Computed properties of Y2SeH4 (R-3m)

This crystal was derived from La2TeH4 (R-3m) by replacing Te by Se, then replacing La by Y.

The geometry is from PBEsol (VASP, 520 eV cutoff) under symmetry constraints. Single-point runs followed with the hybrid HSE06 (VASP). Values from the machine-learned potential MACE-MPA-0 and r2SCAN (VASP) follow a separate relaxation.

Computing times, on virtual CPUs of a shared AMD EPYC server
Method | k-points | One run
PBEsol (VASP) | 10×10×10 | 1.7 min on 2 CPUs
r2SCAN (VASP) | 10×10×10 | 84 s on 6 CPUs
MGGAC (VASP) | 10×10×10 | 3.2 min on 2 CPUs
r2SCANh (VASP) | 6×6×6 | 12 min on 16 CPUs
HSE06 (VASP) | 6×6×6 | 16 min on 16 CPUs
RPA@r2SCAN (VASP) | n/a | 30 min on 16 CPUs
MACE-MPA-0 | n/a | under 1 s on 1 CPU
One run is the wall time to compute the 7-atom cell from scratch, at fixed geometry with those k-points, plus any analysis of its bands, orbitals and charges, which differs between methods. The RPA's time for a cell covers about twenty starts of its program, on the primitive cell and several k-meshes, which count as one run.

Band gap (eV): PBEsol gives 0.87, HSE06 gives 1.90, r2SCAN gives 1.56
Formation energy (eV/atom): PBEsol gives −1.051, MACE-MPA-0 gives −1.035, r2SCAN gives −1.136
Volume per atom (Å³): PBEsol gives 12.09, MACE-MPA-0 gives 12.70, r2SCAN gives 12.55
Bulk modulus (GPa): MACE-MPA-0 gives 75
Harmonic-mean electron mass (m_e): PBEsol gives 0.508, r2SCAN gives 0.549
Harmonic-mean hole mass (m_e): PBEsol gives 0.10, r2SCAN gives 0.15

In PBEsol the gap is indirect; the valence edge is mainly H s; the conduction edge is mainly Y d.

At 0 K, MACE-MPA-0 finds no imaginary vibration in a supercell of 28 atoms. The RPA's numerical error is about 5 meV per atom in a crystal with a clear gap and 15 in one without, or at times three times that, so it doesn't resolve smaller differences. In RPA@r2SCAN (VASP), at the PBEsol geometry and so with some strain energy, this crystal's formation energy from the elements is −1.105 eV/atom.

The crystal is trigonal (R-3m). Its primitive cell in extended XYZ format, in Å:
7
Lattice="-1.8605 3.2225 0 -3.721 0 0 1.8605 -1.0742 7.0603" pbc="T T T"
H 0 0 2.9
H -3.721 2.148 4.16
H -1.861 1.074 2.137
H -1.861 1.074 4.923
Se 0 0 0
Y 0 0 5.11
Y -3.721 2.148 1.951